Relaxed structures: MgCu2SnSe4

Films of MgCu2SnSe4 with (100) faces were cut to different thicknesses. Each has the bulk's composition, and bare surfaces. Indices refer to the conventional cell of the ordered crystal (C2/m). The in-plane lattice was held at the bulk's, and all atoms relaxed.

The (100) surface of MgCu2SnSe4 (C2/m), 6.3 Å film, relaxed in PBE (GPAW):
8
Lattice="3.7667 0 0 0 7.0715 0 0 0 19.0801" pbc="T T F"
Se 1.883 4.019 7.553
Cu 0 5.44 7.673
Se 0 0.68 7.915
Sn 0 3.01 9.54
Mg 1.883 6.546 9.54
Se 0 5.34 11.165
Cu 0 0.58 11.407
Se 1.883 2.001 11.527

The (100) surface of MgCu2SnSe4 (C2/m), 12.6 Å film, relaxed in PBE (GPAW):
16
Lattice="3.7667 0 0 0 7.0715 0 0 0 25.4006" pbc="T T F"
Se 1.883 4.056 7.706
Se 0 0.746 7.791
Cu 0 5.487 7.917
Mg 1.883 6.85 9.465
Sn 0 2.929 9.602
Se 0 5.403 11.127
Se 1.883 1.671 11.322
Cu 0 0.554 12.673
Cu 1.883 4.94 12.728
Se 0 3.823 14.079
Se 1.883 0.09 14.274
Sn 1.883 2.565 15.798
Mg 0 5.715 15.936
Cu 1.883 0.007 17.484
Se 1.883 4.748 17.609
Se 0 1.438 17.694

The (100) surface of MgCu2SnSe4 (C2/m), 19.0 Å film, relaxed in PBE (GPAW):
24
Lattice="3.7667 0 0 0 7.0715 0 0 0 31.7212" pbc="T T F"
Se 1.883 4 7.726
Se 0 0.378 7.924
Cu 0 5.157 8.824
Sn 0 2.604 9.324
Mg 1.883 6.83 9.75
Se 1.883 1.912 11.328
Se 0 5.437 11.314
Cu 1.883 4.283 12.543
Cu 0 0.543 12.605
Se 1.883 0.241 14.246
Se 0 3.845 14.252
Sn 1.883 2.484 15.861
Mg 0 6.02 15.861
Se 0 1.123 17.469
Se 1.883 4.727 17.475
Cu 0 4.425 19.116
Cu 1.883 0.685 19.178
Se 1.883 3.056 20.393
Se 0 6.603 20.407
Mg 1.883 5.21 21.971
Sn 0 2.364 22.397
Cu 0 6.883 22.897
Se 0 4.59 23.797
Se 1.883 0.968 23.995
